Relaxed structures: AgScS2

In AgScS2, one S atom in 14 (6-fold site) was replaced by P or Sb. All runs used one cell of 28 atoms, in which the atoms and the lattice relaxed.

AgScS2 (R3m), relaxed in r2SCAN (VASP):
{"group": "R3m", "cell": {"a": 3.745, "c": 20.623}, "sites": [["Ag", "3a", 0, 0, 0.8487], ["S", "3a", 0, 0, 0.2591], ["S", "3a", 0, 0, 0.7314], ["Sc", "3a", 0, 0, 0.9993]]}

P substituting for S (6-fold site) in AgScS2 (R3m), 1 in 14, relaxed in PBE (VASP):
{"group": "R3", "cell": {"a": 9.98, "c": 20.617}, "sites": [["Ag", "3a", 0, 0, 0.4213], ["Ag", "9b", 0.0453, 0.2376, 0.0876], ["Ag", "9b", 0.176, 0.7091, 0.4198], ["P", "3a", 0, 0, 0.8329], ["S", "3a", 0, 0, 0.303], ["S", "9b", 0.0476, 0.2387, 0.9694], ["S", "9b", 0.048, 0.238, 0.4968], ["S", "9b", 0.1422, 0.7131, 0.8301], ["S", "9b", 0.1442, 0.7177, 0.3026], ["Sc", "3a", 0, 0, 0.5704], ["Sc", "9b", 0.0458, 0.2364, 0.2367], ["Sc", "9b", 0.1407, 0.7147, 0.5713]]}

Sb substituting for S (6-fold site) in AgScS2 (R3m), 1 in 14, spin-polarized, relaxed in PBE (VASP):
{"group": "R3", "cell": {"a": 10.048, "c": 20.715}, "sites": [["Ag", "3a", 0, 0, 0.0067], ["Ag", "9b", 0.0574, 0.7846, 0.6748], ["Ag", "9b", 0.1487, 0.428, 0.0085], ["S", "3a", 0, 0, 0.1244], ["S", "9b", 0.0456, 0.8134, 0.2633], ["S", "9b", 0.0512, 0.8098, 0.7924], ["S", "9b", 0.1432, 0.4342, 0.5954], ["S", "9b", 0.1446, 0.4308, 0.1268], ["Sb", "3a", 0, 0, 0.6196], ["Sc", "3a", 0, 0, 0.8549], ["Sc", "9b", 0.0485, 0.8045, 0.5233], ["Sc", "9b", 0.1431, 0.4305, 0.8569]]}

Sb substituting for S (6-fold site) in AgScS2 (R3m), 1 in 14, spin-polarized, relaxed in r2SCAN (VASP):
{"group": "R3", "cell": {"a": 9.989, "c": 20.709}, "sites": [["Ag", "3a", 0, 0, 0.0071], ["Ag", "9b", 0.0563, 0.6077, 0.3417], ["Ag", "9b", 0.1539, 0.4269, 0.009], ["S", "3a", 0, 0, 0.1241], ["S", "9b", 0.0466, 0.8138, 0.2631], ["S", "9b", 0.0504, 0.8089, 0.792], ["S", "9b", 0.1431, 0.4344, 0.5953], ["S", "9b", 0.1443, 0.4305, 0.1264], ["Sb", "3a", 0, 0, 0.6215], ["Sc", "3a", 0, 0, 0.8544], ["Sc", "9b", 0.0484, 0.8055, 0.5235], ["Sc", "9b", 0.1435, 0.43, 0.8566]]}
